Relaxed structures: HfZrTa2Si2

In HfZrTa2Si2, every Ta atom was replaced by Ti or Mo. Each began in the structure of HfZrTa2Si2, and the atoms and the lattice relaxed within its symmetry.

HfZrTa2Si2 (Cm), relaxed in PBEsol (our DFT code):
{"group": "Cm", "cell": {"a": 8.919, "b": 5.127, "c": 6.306, "beta": 134.92}, "sites": [["Hf", "2a", 0.3427, 0, 0.1849], ["Si", "4b", 0.0001, 0.2498, 0.9964], ["Ta", "2a", 0.1629, 0.5, 0.825], ["Ta", "2a", 0.3374, 0.5, 0.4981], ["Zr", "2a", 0.1568, 0, 0.4992]]}

HfZrTa2Si2 (Cm), relaxed in vdW-DF-cx (VASP):
{"group": "Cm", "cell": {"a": 8.945, "b": 5.138, "c": 6.322, "beta": 134.95}, "sites": [["Hf", "2a", 0.343, 0, 0.1855], ["Si", "4b", 0.0001, 0.2498, 0.9964], ["Ta", "2a", 0.1626, 0.5, 0.8246], ["Ta", "2a", 0.3377, 0.5, 0.498], ["Zr", "2a", 0.1565, 0, 0.4991]]}

HfZrTa2Si2 (Cm), relaxed in rMS-RPBEl (VASP):
{"group": "Cm", "cell": {"a": 8.972, "b": 5.156, "c": 6.341, "beta": 134.93}, "sites": [["Hf", "2a", 0.3426, 0, 0.1846], ["Si", "4b", 0.0002, 0.2498, 0.9964], ["Ta", "2a", 0.1631, 0.5, 0.8254], ["Ta", "2a", 0.337, 0.5, 0.4979], ["Zr", "2a", 0.1569, 0, 0.4992]]}

HfZrTa2Si2 (Cm), relaxed in r2SCAN+SOC (our DFT code):
{"group": "Cm", "cell": {"a": 8.974, "b": 5.15, "c": 6.346, "beta": 134.9}, "sites": [["Hf", "2a", 0.3422, 0, 0.1841], ["Si", "4b", 0.0003, 0.2499, 0.9966], ["Ta", "2a", 0.163, 0.5, 0.8252], ["Ta", "2a", 0.3373, 0.5, 0.4982], ["Zr", "2a", 0.157, 0, 0.4993]]}

HfZrTa2Si2 (Cm), relaxed in HSE03 (our DFT code):
{"group": "Cm", "cell": {"a": 8.989, "b": 5.15, "c": 6.349, "beta": 134.93}, "sites": [["Hf", "2a", 0.3418, 0, 0.1839], ["Si", "4b", 0.5, 0.2501, 0.9965], ["Ta", "2a", 0.163, 0.5, 0.8253], ["Ta", "2a", 0.3374, 0.5, 0.4981], ["Zr", "2a", 0.1578, 0, 0.4997]]}

HfZrTa2Si2 (Cm), relaxed in HSE06 (our DFT code):
{"group": "Cm", "cell": {"a": 8.987, "b": 5.145, "c": 6.347, "beta": 134.93}, "sites": [["Hf", "2a", 0.1584, 0.5, 0.5005], ["Si", "4b", 0, 0.2499, 0.9966], ["Ta", "2a", 0.1625, 0, 0.8231], ["Ta", "2a", 0.3371, 0, 0.4994], ["Zr", "2a", 0.342, 0.5, 0.1839]]}

HfZrTi2Si2 (Cm), relaxed in PBEsol (our DFT code):
{"group": "Cm", "cell": {"a": 8.92, "b": 5.068, "c": 6.312, "beta": 134.72}, "sites": [["Hf", "2a", 0.3477, 0, 0.1949], ["Si", "4b", 0.0001, 0.25, 0.9942], ["Ti", "2a", 0.1603, 0.5, 0.8194], ["Ti", "2a", 0.3404, 0.5, 0.4982], ["Zr", "2a", 0.1513, 0, 0.4991]]}

HfZrTi2Si2 (Cm), relaxed in vdW-DF-cx (VASP):
{"group": "Cm", "cell": {"a": 8.947, "b": 5.078, "c": 6.327, "beta": 134.73}, "sites": [["Hf", "2a", 0.3481, 0, 0.1957], ["Si", "4b", 0.0001, 0.25, 0.9941], ["Ti", "2a", 0.1599, 0.5, 0.8187], ["Ti", "2a", 0.3407, 0.5, 0.4981], ["Zr", "2a", 0.151, 0, 0.4992]]}

HfZrTi2Si2 (Cm), relaxed in r2SCAN+SOC (our DFT code):
{"group": "Cm", "cell": {"a": 8.998, "b": 5.087, "c": 6.37, "beta": 134.73}, "sites": [["Hf", "2a", 0.3468, 0, 0.1934], ["Si", "4b", 0.0003, 0.25, 0.995], ["Ti", "2a", 0.1593, 0.5, 0.8181], ["Ti", "2a", 0.3412, 0.5, 0.4989], ["Zr", "2a", 0.1521, 0, 0.4996]]}

HfZrTi2Si2 (Cm), relaxed in HSE03 (our DFT code):
{"group": "Cm", "cell": {"a": 9.013, "b": 5.072, "c": 6.372, "beta": 134.8}, "sites": [["Hf", "2a", 0.347, 0, 0.1942], ["Si", "4b", 0.4999, 0.2501, 0.9945], ["Ti", "2a", 0.1587, 0.5, 0.8176], ["Ti", "2a", 0.342, 0.5, 0.4993], ["Zr", "2a", 0.1525, 0, 0.4999]]}

HfZrTi2Si2 (Cm), relaxed in HSE06 (our DFT code):
{"group": "Cm", "cell": {"a": 9.012, "b": 5.065, "c": 6.37, "beta": 134.81}, "sites": [["Hf", "2a", 0.3471, 0, 0.1946], ["Si", "4b", 0.5, 0.2501, 0.9945], ["Ti", "2a", 0.1583, 0.5, 0.817], ["Ti", "2a", 0.3423, 0.5, 0.4994], ["Zr", "2a", 0.1524, 0, 0.5]]}

HfZrMo2Si2 (Cm), relaxed in PBEsol (our DFT code):
{"group": "Cm", "cell": {"a": 8.721, "b": 5.093, "c": 6.117, "beta": 134.39}, "sites": [["Hf", "2a", 0.3504, 0, 0.1979], ["Mo", "2a", 0.1795, 0.5, 0.8451], ["Mo", "2a", 0.3197, 0.5, 0.484], ["Si", "4b", 0.0001, 0.2495, 0.9877], ["Zr", "2a", 0.1503, 0, 0.4976]]}

HfZrMo2Si2 (Cm), relaxed in vdW-DF-cx (VASP):
{"group": "Cm", "cell": {"a": 8.741, "b": 5.104, "c": 6.128, "beta": 134.39}, "sites": [["Hf", "2a", 0.3509, 0, 0.199], ["Mo", "2a", 0.1794, 0.5, 0.8448], ["Mo", "2a", 0.3197, 0.5, 0.4836], ["Si", "4b", 0.5, 0.2506, 0.9875], ["Zr", "2a", 0.15, 0, 0.4976]]}

HfZrMo2Si2 (Cm), relaxed in rMS-RPBEl (VASP):
{"group": "Cm", "cell": {"a": 8.78, "b": 5.121, "c": 6.156, "beta": 134.37}, "sites": [["Hf", "2a", 0.3495, 0, 0.1965], ["Mo", "2a", 0.1795, 0.5, 0.8452], ["Mo", "2a", 0.3193, 0.5, 0.4837], ["Si", "4b", 0.0002, 0.2493, 0.9882], ["Zr", "2a", 0.1514, 0, 0.4982]]}

HfZrMo2Si2 (Cm), relaxed in r2SCAN+SOC (our DFT code):
{"group": "Cm", "cell": {"a": 8.783, "b": 5.108, "c": 6.163, "beta": 134.35}, "sites": [["Hf", "2a", 0.349, 0, 0.1956], ["Mo", "2a", 0.1794, 0.5, 0.8451], ["Mo", "2a", 0.3195, 0.5, 0.4841], ["Si", "4b", 0.0002, 0.2494, 0.9884], ["Zr", "2a", 0.1516, 0, 0.4984]]}

HfZrMo2Si2 (Cm), relaxed in HSE03 (our DFT code):
{"group": "Cm", "cell": {"a": 8.774, "b": 5.103, "c": 6.141, "beta": 134.32}, "sites": [["Hf", "2a", 0.3489, 0, 0.1962], ["Mo", "2a", 0.1806, 0.5, 0.8466], ["Mo", "2a", 0.3185, 0.5, 0.483], ["Si", "4b", 0.4999, 0.2506, 0.9877], ["Zr", "2a", 0.1522, 0, 0.4988]]}

HfZrMo2Si2 (Cm), relaxed in HSE06 (our DFT code):
{"group": "Cm", "cell": {"a": 8.773, "b": 5.097, "c": 6.138, "beta": 134.3}, "sites": [["Hf", "2a", 0.3483, 0, 0.1955], ["Mo", "2a", 0.1806, 0.5, 0.8466], ["Mo", "2a", 0.3185, 0.5, 0.4831], ["Si", "4b", 0.4999, 0.2506, 0.9878], ["Zr", "2a", 0.1527, 0, 0.4992]]}

HfZrMo2Si2 (Cm), held on the lattice of HfZrTa2Si2, relaxed in r2SCAN (our DFT code):
{"group": "Cm", "cell": {"a": 8.976, "b": 5.151, "c": 6.348, "beta": 134.91}, "sites": [["Hf", "2a", 0.3482, 0, 0.1925], ["Mo", "2a", 0.18, 0.5, 0.8472], ["Mo", "2a", 0.3192, 0.5, 0.4854], ["Si", "4b", 0.0002, 0.2496, 0.9892], ["Zr", "2a", 0.1521, 0, 0.4964]]}

HfZrMo2Si2 (Cm), held on the lattice of HfZrTa2Si2, relaxed in PBEsol (our DFT code):
{"group": "Cm", "cell": {"a": 8.919, "b": 5.127, "c": 6.306, "beta": 134.92}, "sites": [["Hf", "2a", 0.3497, 0, 0.1949], ["Mo", "2a", 0.18, 0.5, 0.8471], ["Mo", "2a", 0.3194, 0.5, 0.4852], ["Si", "4b", 0, 0.2496, 0.9885], ["Zr", "2a", 0.1509, 0, 0.4957]]}

HfZrMo2Si2 (Cm), held on the lattice of HfZrTa2Si2, relaxed in vdW-DF-cx (VASP):
{"group": "Cm", "cell": {"a": 8.945, "b": 5.139, "c": 6.322, "beta": 134.95}, "sites": [["Hf", "2a", 0.3501, 0, 0.1958], ["Mo", "2a", 0.1798, 0.5, 0.8466], ["Mo", "2a", 0.3196, 0.5, 0.4849], ["Si", "4b", 0.5, 0.2505, 0.9884], ["Zr", "2a", 0.1506, 0, 0.4958]]}

HfZrMo2Si2 (Cm), held on the lattice of HfZrTa2Si2, relaxed in r2SCAN+SOC (our DFT code):
{"group": "Cm", "cell": {"a": 8.974, "b": 5.15, "c": 6.346, "beta": 134.91}, "sites": [["Hf", "2a", 0.3481, 0, 0.1924], ["Mo", "2a", 0.1799, 0.5, 0.847], ["Mo", "2a", 0.3193, 0.5, 0.4855], ["Si", "4b", 0.0003, 0.2496, 0.9893], ["Zr", "2a", 0.1521, 0, 0.4965]]}

HfZrMo2Si2 (Cm), held on the lattice of HfZrTa2Si2, relaxed in HSE03 (our DFT code):
{"group": "Cm", "cell": {"a": 8.989, "b": 5.15, "c": 6.349, "beta": 134.93}, "sites": [["Hf", "2a", 0.3479, 0, 0.5032], ["Mo", "2a", 0.1813, 0.5, 0.5136], ["Mo", "2a", 0.3181, 0.5, 0.1518], ["Si", "4b", 0.4999, 0.2504, 0.0111], ["Zr", "2a", 0.1529, 0, 0.8092]]}

HfZrMo2Si2 (Cm), held on the lattice of HfZrTa2Si2, relaxed in HSE06 (our DFT code):
{"group": "Cm", "cell": {"a": 8.986, "b": 5.146, "c": 6.348, "beta": 134.93}, "sites": [["Hf", "2a", 0.1528, 0.5, 0.4973], ["Mo", "2a", 0.1818, 0, 0.8482], ["Mo", "2a", 0.3188, 0, 0.4864], ["Si", "4b", 0.0001, 0.2497, 0.9891], ["Zr", "2a", 0.3464, 0.5, 0.19]]}
